Relaxed structures: RuB2

In RuB2, one B atom in 16 was replaced by C, N or P. All runs used one cell of 24 atoms, in which the atoms and the lattice relaxed.

C substituting for B in RuB2 (Pmmn), 1 in 16, relaxed in PBEsol (VASP):
24
Lattice="0 4.621 4.0432 0 -4.6024 4.0218 5.6833 -0.0093 -4.0325" pbc="T T T"
B 4.263 -1.402 -1.471
B 4.259 1.419 -1.455
Ru 2.829 0.011 -0.617
Ru 4.237 -2.342 0.583
Ru 4.284 2.279 0.609
B 2.832 -3.713 1.437
B 2.851 0.899 1.448
B 0 -0.916 1.477
B 2.832 -0.917 1.461
B 0 0.901 1.471
B 2.852 3.694 1.471
B 4.339 -1.377 2.494
B 1.345 3.235 2.505
B 1.413 -3.188 2.573
B 1.42 -1.393 2.562
B 1.424 1.428 2.578
B 4.27 1.424 2.584
Ru 0 0.037 3.394
Ru 2.855 0.02 3.416
Ru 1.446 -2.333 4.615
Ru 1.399 2.288 4.642
B 0 0.815 5.499
C 0 -0.829 5.637
Ru 0 0.091 7.542

N substituting for B in RuB2 (Pmmn), 1 in 16, relaxed in PBEsol (VASP):
24
Lattice="0 4.6958 4.1819 0 -4.5168 3.975 5.6843 -0.0895 -4.0785" pbc="T T T"
B 4.257 -1.44 -1.546
B 4.277 1.397 -1.446
Ru 2.855 -0.062 -0.639
Ru 4.157 -2.396 0.459
Ru 4.311 2.329 0.655
B 2.804 -3.693 1.365
B 2.868 -0.903 1.441
B 0 -0.872 1.493
B 2.88 0.913 1.468
B 2.816 3.703 1.544
B 0 0.988 1.563
B 4.378 -1.339 2.389
B 1.423 -3.138 2.521
B 1.427 -1.35 2.533
B 1.306 3.268 2.493
B 1.407 1.487 2.632
B 4.261 1.468 2.625
Ru 0 0.039 3.408
Ru 2.829 0.028 3.439
Ru 1.527 -2.307 4.538
Ru 1.374 2.418 4.733
B 0 0.915 5.65
N 0 -0.58 6.001
Ru 0 0.379 7.78

P substituting for B in RuB2 (Pmmn), 1 in 16, relaxed in PBEsol (VASP):
24
Lattice="0 4.6675 4.0105 0 -4.7333 4.0864 5.7835 0.0329 -4.0484" pbc="T T T"
B 4.298 1.449 -1.482
B 4.349 -1.41 -1.446
Ru 2.886 0.028 -0.62
Ru 4.204 -2.455 0.63
Ru 4.37 2.334 0.607
B 0 0.921 1.411
B 2.936 3.763 1.443
B 2.837 -3.832 1.498
B 0 -0.923 1.501
B 2.848 -0.938 1.481
B 2.947 0.868 1.46
B 1.453 -3.258 2.623
B 4.227 -1.491 2.625
B 1.435 -1.443 2.603
B 1.486 1.416 2.567
B 4.331 1.442 2.585
B 1.556 3.209 2.587
Ru 2.898 -0.005 3.428
Ru 0 0.112 3.373
Ru 1.579 -2.488 4.678
Ru 1.413 2.301 4.655
P 0 -1.013 5.427
B 0 0.97 5.533
Ru 0 -0.02 7.513
